Relaxed structures: Ca3Pd4Sn2

In Ca3Pd4Sn2, one Sn atom in 8 was replaced by Si or Ga. All runs used one cell of 36 atoms, in which the atoms and the lattice relaxed.

Ca3Pd4Sn2 (C2/m), relaxed in PBEsol:
{"group": "C2/m", "cell": {"a": 10.251, "b": 4.502, "c": 8.701, "beta": 97.68}, "sites": [["Ca", "2a", 0, 0, 0], ["Ca", "4i", 0.1249, 0.5, 0.3887], ["Pd", "4i", 0.0871, 0, 0.6326], ["Pd", "4i", 0.2269, 0.5, 0.0872], ["Sn", "4i", 0.1816, 0.5, 0.7764]]}

Si substituting for Sn in Ca3Pd4Sn2 (C2/m), 1 in 8, relaxed in r2SCAN:
36
Lattice="0 8.9752 0 1.193 -4.4876 -8.6623 -10.3853 0 0.1015" pbc="T T T"
Ca -3.997 -2.251 -8.604
Ca -3.997 2.251 -8.604
Ca -9.192 0 -8.53
Ca -9.158 4.488 -8.543
Pd -1.76 0 -7.894
Pd -1.73 4.488 -7.899
Pd -6.921 -2.347 -7.768
Pd -6.921 2.347 -7.768
Si -6.122 4.488 -6.776
Sn -0.95 -2.241 -6.714
Sn -0.95 2.241 -6.714
Sn -6.213 0 -6.586
Pd -5.396 -2.448 -5.504
Pd -5.396 2.448 -5.504
Pd -0.155 0 -5.447
Pd -0.158 4.488 -5.447
Ca -3.194 0 -5.295
Ca -3.211 4.488 -5.328
Ca -8.365 -2.286 -5.2
Ca -8.365 2.286 -5.2
Ca -6.03 0 -3.297
Ca -0.824 2.244 -3.342
Ca -6.038 4.488 -3.331
Ca -0.824 6.731 -3.342
Pd -3.857 2.245 -3.205
Pd -3.857 6.73 -3.205
Pd -9.018 0 -3.057
Pd -9.02 4.488 -3.048
Sn -3.047 0 -1.933
Sn -3.059 4.488 -1.928
Sn -8.208 2.239 -1.808
Sn -8.208 6.736 -1.808
Pd -2.254 2.247 -0.749
Pd -2.254 6.728 -0.749
Pd -7.36 0 -0.596
Pd -7.454 4.488 -0.594

Si substituting for Sn in Ca3Pd4Sn2 (C2/m), 1 in 8, relaxed in PBEsol:
36
Lattice="0 8.9113 0 1.1671 -4.4556 -8.5978 -10.2793 0 0.0843" pbc="T T T"
Ca -3.969 -2.236 -8.544
Ca -9.112 0 -8.486
Ca -3.969 2.236 -8.544
Ca -9.077 4.456 -8.496
Pd -1.756 0 -7.838
Pd -1.725 4.456 -7.842
Pd -6.867 -2.327 -7.721
Pd -6.867 2.327 -7.721
Sn -0.945 -2.224 -6.664
Sn -0.945 2.224 -6.664
Si -6.065 4.456 -6.735
Sn -6.161 0 -6.545
Pd -5.342 -2.425 -5.47
Pd -5.342 2.425 -5.47
Pd -0.152 0 -5.407
Pd -0.163 4.456 -5.401
Ca -3.17 0 -5.26
Ca -3.183 4.456 -5.29
Ca -8.286 -2.276 -5.17
Ca -8.286 2.276 -5.17
Ca -5.976 0 -3.292
Ca -0.824 2.225 -3.324
Ca -5.984 4.456 -3.32
Ca -0.824 6.686 -3.324
Pd -3.83 2.228 -3.191
Pd -3.83 6.683 -3.191
Pd -8.934 0 -3.055
Pd -8.946 4.456 -3.036
Sn -3.027 0 -1.924
Sn -3.036 4.456 -1.923
Sn -8.132 2.222 -1.81
Sn -8.132 6.689 -1.81
Pd -2.228 2.231 -0.751
Pd -2.228 6.681 -0.751
Pd -7.278 0 -0.61
Pd -7.372 4.456 -0.606

Ga substituting for Sn in Ca3Pd4Sn2 (C2/m), 1 in 8, relaxed in r2SCAN:
36
Lattice="0 9.0169 0 1.1823 -4.5084 -8.6633 -10.3603 0 0.092" pbc="T T T"
Ca -9.165 0 -8.561
Ca -9.154 4.508 -8.558
Pd -1.743 0 -7.896
Pd -1.767 4.508 -7.897
Pd -6.904 -2.317 -7.801
Pd -6.904 2.317 -7.801
Sn -0.978 -2.256 -6.708
Sn -0.978 2.256 -6.708
Ga -6.142 4.508 -6.704
Sn -6.195 0 -6.62
Pd -5.375 -2.365 -5.474
Pd -0.174 0 -5.462
Pd -5.375 2.365 -5.474
Pd -0.148 4.508 -5.478
Ca -3.188 0 -5.287
Ca -3.21 4.508 -5.307
Ca -8.346 -2.27 -5.219
Ca -8.346 2.27 -5.219
Ca -6.02 0 -3.296
Ca -0.822 2.26 -3.345
Ca -6.016 4.508 -3.327
Ca -0.822 6.757 -3.345
Pd -3.837 2.257 -3.178
Pd -3.837 6.76 -3.178
Pd -9.017 0 -3.076
Pd -8.994 4.508 -3.078
Sn -3.031 0 -1.925
Sn -3.024 4.508 -1.926
Sn -8.191 2.251 -1.841
Sn -8.191 6.765 -1.841
Pd -2.243 2.254 -0.737
Pd -2.243 6.763 -0.737
Pd -7.396 0 -0.631
Pd -7.419 4.508 -0.642
Ca -5.185 2.259 0.044
Ca -5.185 6.758 0.044

Ga substituting for Sn in Ca3Pd4Sn2 (C2/m), 1 in 8, relaxed in PBEsol:
36
Lattice="0 8.9602 0 1.151 -4.4801 -8.596 -10.2502 0 0.0689" pbc="T T T"
Ca -3.979 -2.238 -8.558
Ca -3.979 2.238 -8.558
Ca -9.087 0 -8.518
Ca -9.073 4.48 -8.516
Pd -6.854 -2.3 -7.758
Pd -1.745 0 -7.837
Pd -6.854 2.3 -7.758
Pd -1.762 4.48 -7.839
Sn -0.975 -2.241 -6.658
Sn -0.975 2.241 -6.658
Ga -6.086 4.48 -6.664
Sn -6.146 0 -6.581
Pd -5.32 -2.343 -5.445
Pd -0.171 0 -5.42
Pd -5.32 2.343 -5.445
Pd -0.157 4.48 -5.429
Ca -3.165 0 -5.252
Ca -3.185 4.48 -5.27
Ca -8.266 -2.263 -5.193
Ca -8.266 2.263 -5.193
Ca -5.965 0 -3.294
Ca -0.823 2.244 -3.327
Ca -5.963 4.48 -3.321
Ca -0.823 6.716 -3.327
Pd -3.813 2.242 -3.164
Pd -3.813 6.719 -3.164
Pd -8.933 0 -3.073
Pd -8.92 4.48 -3.069
Sn -3.009 0 -1.92
Sn -3.004 4.48 -1.92
Sn -8.109 2.237 -1.849
Sn -8.109 6.723 -1.849
Pd -2.22 2.24 -0.741
Pd -7.336 4.48 -0.656
Pd -2.22 6.72 -0.741
Pd -7.311 0 -0.648
